Relaxed structures: GeSi2

In GeSi2, one Si atom in 32 (site 1 of 8) was replaced by P or As. All runs used one cell of 48 atoms, in which the atoms and the lattice relaxed.

GeSi2 (P3m1), relaxed in LDA (GPAW):
{"group": "P3m1", "cell": {"a": 3.877, "c": 18.927}, "sites": [["Ge", "1a", 0, 0, 0.0871], ["Ge", "1a", 0, 0, 0.582], ["Ge", "1b", "1/3", "2/3", 0.0419], ["Ge", "1b", "1/3", "2/3", 0.9136], ["Si", "1a", 0, 0, 0.2131], ["Si", "1a", 0, 0, 0.7083], ["Si", "1b", "1/3", "2/3", 0.4163], ["Si", "1b", "1/3", "2/3", 0.5396], ["Si", "1c", "2/3", "1/3", 0.2527], ["Si", "1c", "2/3", "1/3", 0.3764], ["Si", "1c", "2/3", "1/3", 0.7479], ["Si", "1c", "2/3", "1/3", 0.8713]]}

P substituting for Si (site 1 of 8) in GeSi2 (P3m1), 1 in 32, relaxed in PBEsol (VASP):
{"group": "P3m1", "cell": {"a": 7.789, "c": 19.007}, "sites": [["Ge", "1b", "1/3", "2/3", 0.0859], ["Ge", "1b", "1/3", "2/3", 0.9576], ["Ge", "1c", "2/3", "1/3", 0.4186], ["Ge", "1c", "2/3", "1/3", 0.9144], ["Ge", "3d", 0.1658, 0.3315, 0.4177], ["Ge", "3d", 0.167, 0.3341, 0.912], ["Ge", "3d", 0.3305, 0.1653, 0.9581], ["Ge", "3d", 0.3377, 0.1689, 0.087], ["P", "1a", 0, 0, 0.1291], ["Si", "1a", 0, 0, 0.2509], ["Si", "1a", 0, 0, 0.6231], ["Si", "1a", 0, 0, 0.7469], ["Si", "1b", "1/3", "2/3", 0.4589], ["Si", "1b", "1/3", "2/3", 0.5828], ["Si", "1c", "2/3", "1/3", 0.2925], ["Si", "1c", "2/3", "1/3", 0.7876], ["Si", "3d", 0.0042, 0.5021, 0.1308], ["Si", "3d", 0.1665, 0.3329, 0.2912], ["Si", "3d", 0.1667, 0.3334, 0.7863], ["Si", "3d", 0.3331, 0.1666, 0.5836], ["Si", "3d", 0.3333, 0.1667, 0.4604], ["Si", "3d", 0.5, 0.0001, 0.6231], ["Si", "3d", 0.5002, 0.0004, 0.2534], ["Si", "3d", 0.5002, 0.0005, 0.7472]]}

P substituting for Si (site 1 of 8) in GeSi2 (P3m1), 1 in 32, relaxed in LDA (GPAW):
{"group": "P3m1", "cell": {"a": 7.751, "c": 18.884}, "sites": [["Ge", "1b", "1/3", "2/3", 0.0858], ["Ge", "1b", "1/3", "2/3", 0.9576], ["Ge", "1c", "2/3", "1/3", 0.4185], ["Ge", "1c", "2/3", "1/3", 0.9146], ["Ge", "3d", 0.1657, 0.3315, 0.4176], ["Ge", "3d", 0.167, 0.334, 0.9122], ["Ge", "3d", 0.3306, 0.1653, 0.9581], ["Ge", "3d", 0.3377, 0.1688, 0.0869], ["P", "1a", 0, 0, 0.129], ["Si", "1a", 0, 0, 0.2509], ["Si", "1a", 0, 0, 0.6231], ["Si", "1a", 0, 0, 0.747], ["Si", "1b", "1/3", "2/3", 0.4589], ["Si", "1b", "1/3", "2/3", 0.583], ["Si", "1c", "2/3", "1/3", 0.2923], ["Si", "1c", "2/3", "1/3", 0.7875], ["Si", "3d", 0.0041, 0.5021, 0.1306], ["Si", "3d", 0.1664, 0.3328, 0.2909], ["Si", "3d", 0.1667, 0.3333, 0.7862], ["Si", "3d", 0.3332, 0.1666, 0.5837], ["Si", "3d", 0.3334, 0.1667, 0.4604], ["Si", "3d", 0.5, 0.0001, 0.6231], ["Si", "3d", 0.5002, 0.0004, 0.2534], ["Si", "3d", 0.5002, 0.0004, 0.7473]]}

As substituting for Si (site 1 of 8) in GeSi2 (P3m1), 1 in 32, relaxed in PBEsol (VASP):
{"group": "P3m1", "cell": {"a": 7.801, "c": 19.047}, "sites": [["As", "1a", 0, 0, 0.1287], ["Ge", "1b", "1/3", "2/3", 0.0857], ["Ge", "1b", "1/3", "2/3", 0.9574], ["Ge", "1c", "2/3", "1/3", 0.419], ["Ge", "1c", "2/3", "1/3", 0.9118], ["Ge", "3d", 0.1663, 0.3325, 0.4187], ["Ge", "3d", 0.1671, 0.3342, 0.9117], ["Ge", "3d", 0.3326, 0.1663, 0.9567], ["Ge", "3d", 0.3469, 0.1734, 0.0851], ["Si", "1a", 0, 0, 0.2554], ["Si", "1a", 0, 0, 0.6232], ["Si", "1a", 0, 0, 0.7469], ["Si", "1b", "1/3", "2/3", 0.4602], ["Si", "1b", "1/3", "2/3", 0.5835], ["Si", "1c", "2/3", "1/3", 0.293], ["Si", "1c", "2/3", "1/3", 0.7859], ["Si", "3d", 0, 0.5, 0.6231], ["Si", "3d", 0.0001, 0.5001, 0.7468], ["Si", "3d", 0.0041, 0.502, 0.1309], ["Si", "3d", 0.1667, 0.3333, 0.7861], ["Si", "3d", 0.1673, 0.3346, 0.2925], ["Si", "3d", 0.3333, 0.1666, 0.5838], ["Si", "3d", 0.3335, 0.1667, 0.4608], ["Si", "3d", 0.5003, 0.0007, 0.2536]]}

As substituting for Si (site 1 of 8) in GeSi2 (P3m1), 1 in 32, relaxed in LDA (GPAW):
{"group": "P3m1", "cell": {"a": 7.762, "c": 18.924}, "sites": [["As", "1a", 0, 0, 0.1285], ["Ge", "1b", "1/3", "2/3", 0.0856], ["Ge", "1b", "1/3", "2/3", 0.9574], ["Ge", "1c", "2/3", "1/3", 0.4189], ["Ge", "1c", "2/3", "1/3", 0.9121], ["Ge", "3d", 0.1663, 0.3325, 0.4187], ["Ge", "3d", 0.1671, 0.3341, 0.9119], ["Ge", "3d", 0.3326, 0.1663, 0.9568], ["Ge", "3d", 0.3465, 0.1732, 0.0851], ["Si", "1a", 0, 0, 0.2553], ["Si", "1a", 0, 0, 0.6232], ["Si", "1a", 0, 0, 0.747], ["Si", "1b", "1/3", "2/3", 0.4602], ["Si", "1b", "1/3", "2/3", 0.5836], ["Si", "1c", "2/3", "1/3", 0.2927], ["Si", "1c", "2/3", "1/3", 0.7859], ["Si", "3d", 0, 0.5, 0.6231], ["Si", "3d", 0.0001, 0.5, 0.7469], ["Si", "3d", 0.004, 0.502, 0.1308], ["Si", "3d", 0.1667, 0.3333, 0.786], ["Si", "3d", 0.1672, 0.3344, 0.2923], ["Si", "3d", 0.3332, 0.1666, 0.584], ["Si", "3d", 0.3335, 0.1667, 0.4608], ["Si", "3d", 0.5003, 0.0007, 0.2536]]}
